Relaxed structures: Ti3W3Ir2

Biaxial strain was applied to Ti3W3Ir2 in the (001) plane. Positive strain is tensile. The atoms and the rest of the lattice relaxed, so that the only stress is the imposed one.

Ti3W3Ir2 (Pmm2), -2.4% biaxial strain in the (001) plane, relaxed in r2SCAN (VASP):
{"group": "Pmm2", "cell": {"a": 4.818, "b": 4.92, "c": 5.049}, "sites": [["Ir", "1a", 0, 0, 0.0011], ["Ir", "1d", 0.5, 0.5, 0.4948], ["Ti", "1b", 0, 0.5, 0.2533], ["Ti", "2e", 0.2509, 0, 0.4977], ["W", "1b", 0, 0.5, 0.7546], ["W", "2h", 0.5, 0.25, 0.0004]]}

Ti3W3Ir2 (Pmm2), -2.4% biaxial strain in the (001) plane, relaxed in PBEsol (VASP):
{"group": "Pmm2", "cell": {"a": 4.775, "b": 4.898, "c": 5.018}, "sites": [["Ir", "1a", 0, 0, 0.0011], ["Ir", "1d", 0.5, 0.5, 0.495], ["Ti", "1b", 0, 0.5, 0.253], ["Ti", "2e", 0.2507, 0, 0.4976], ["W", "1b", 0, 0.5, 0.7542], ["W", "2h", 0.5, 0.2501, 0.0008]]}

Ti3W3Ir2 (Pmm2), -1.2% biaxial strain in the (001) plane, relaxed in r2SCAN (VASP):
{"group": "Pmm2", "cell": {"a": 4.877, "b": 4.98, "c": 5.011}, "sites": [["Ir", "1a", 0, 0, 0.0006], ["Ir", "1d", 0.5, 0.5, 0.4947], ["Ti", "1b", 0, 0.5, 0.2535], ["Ti", "2e", 0.2513, 0, 0.4975], ["W", "1b", 0, 0.5, 0.7557], ["W", "2h", 0.5, 0.2497, 0.0003]]}

Ti3W3Ir2 (Pmm2), -1.2% biaxial strain in the (001) plane, relaxed in PBEsol (VASP):
{"group": "Pmm2", "cell": {"a": 4.834, "b": 4.958, "c": 4.98}, "sites": [["Ir", "1a", 0, 0, 0.0006], ["Ir", "1d", 0.5, 0.5, 0.4949], ["Ti", "1b", 0, 0.5, 0.2533], ["Ti", "2e", 0.2511, 0, 0.4974], ["W", "1b", 0, 0.5, 0.7553], ["W", "2h", 0.5, 0.2497, 0.0005]]}

Ti3W3Ir2 (Pmm2), +1.2% biaxial strain in the (001) plane, relaxed in r2SCAN (VASP):
{"group": "Pmm2", "cell": {"a": 4.995, "b": 5.101, "c": 4.941}, "sites": [["Ir", "1a", 0, 0, 0.9995], ["Ir", "1d", 0.5, 0.5, 0.4948], ["Ti", "1b", 0, 0.5, 0.2537], ["Ti", "2e", 0.252, 0, 0.4972], ["W", "1b", 0, 0.5, 0.7572], ["W", "2h", 0.5, 0.2491, 0.0003]]}

Ti3W3Ir2 (Pmm2), +1.2% biaxial strain in the (001) plane, relaxed in PBEsol (VASP):
{"group": "Pmm2", "cell": {"a": 4.952, "b": 5.078, "c": 4.911}, "sites": [["Ir", "1a", 0, 0, 0.9996], ["Ir", "1d", 0.5, 0.5, 0.4949], ["Ti", "1b", 0, 0.5, 0.2536], ["Ti", "2e", 0.2518, 0, 0.4971], ["W", "1b", 0, 0.5, 0.7571], ["W", "2h", 0.5, 0.2492, 0.0003]]}

Ti3W3Ir2 (Pmm2), +2.4% biaxial strain in the (001) plane, relaxed in r2SCAN (VASP):
{"group": "Pmm2", "cell": {"a": 5.055, "b": 5.162, "c": 4.907}, "sites": [["Ir", "1a", 0, 0, 0.999], ["Ir", "1d", 0.5, 0.5, 0.4948], ["Ti", "1b", 0, 0.5, 0.2539], ["Ti", "2e", 0.2523, 0, 0.497], ["W", "1b", 0, 0.5, 0.7577], ["W", "2h", 0.5, 0.2488, 0.0003]]}

Ti3W3Ir2 (Pmm2), +2.4% biaxial strain in the (001) plane, relaxed in PBEsol (VASP):
{"group": "Pmm2", "cell": {"a": 5.01, "b": 5.139, "c": 4.878}, "sites": [["Ir", "1a", 0, 0, 0.9991], ["Ir", "1d", 0.5, 0.5, 0.495], ["Ti", "1b", 0, 0.5, 0.2537], ["Ti", "2e", 0.2522, 0, 0.4969], ["W", "1b", 0, 0.5, 0.7577], ["W", "2h", 0.5, 0.2489, 0.0003]]}

Ti3W3Ir2 (Pmm2), +2.4% biaxial strain in the (001) plane, other dimensions held, relaxed in r2SCAN (VASP):
{"group": "Pmm2", "cell": {"a": 5.055, "b": 5.162, "c": 4.975}, "sites": [["Ir", "1a", 0, 0, 0.9988], ["Ir", "1d", 0.5, 0.5, 0.4948], ["Ti", "1b", 0, 0.5, 0.2541], ["Ti", "2e", 0.2522, 0, 0.497], ["W", "1b", 0, 0.5, 0.7579], ["W", "2h", 0.5, 0.2491, 0.0002]]}

Ti3W3Ir2 (Pmm2), +2.4% biaxial strain in the (001) plane, other dimensions held, relaxed in PBEsol (VASP):
{"group": "Pmm2", "cell": {"a": 5.01, "b": 5.139, "c": 4.945}, "sites": [["Ir", "1a", 0, 0, 0.999], ["Ir", "1d", 0.5, 0.5, 0.495], ["Ti", "1b", 0, 0.5, 0.2538], ["Ti", "2e", 0.2521, 0, 0.4969], ["W", "1b", 0, 0.5, 0.7578], ["W", "2h", 0.5, 0.2491, 0.0003]]}
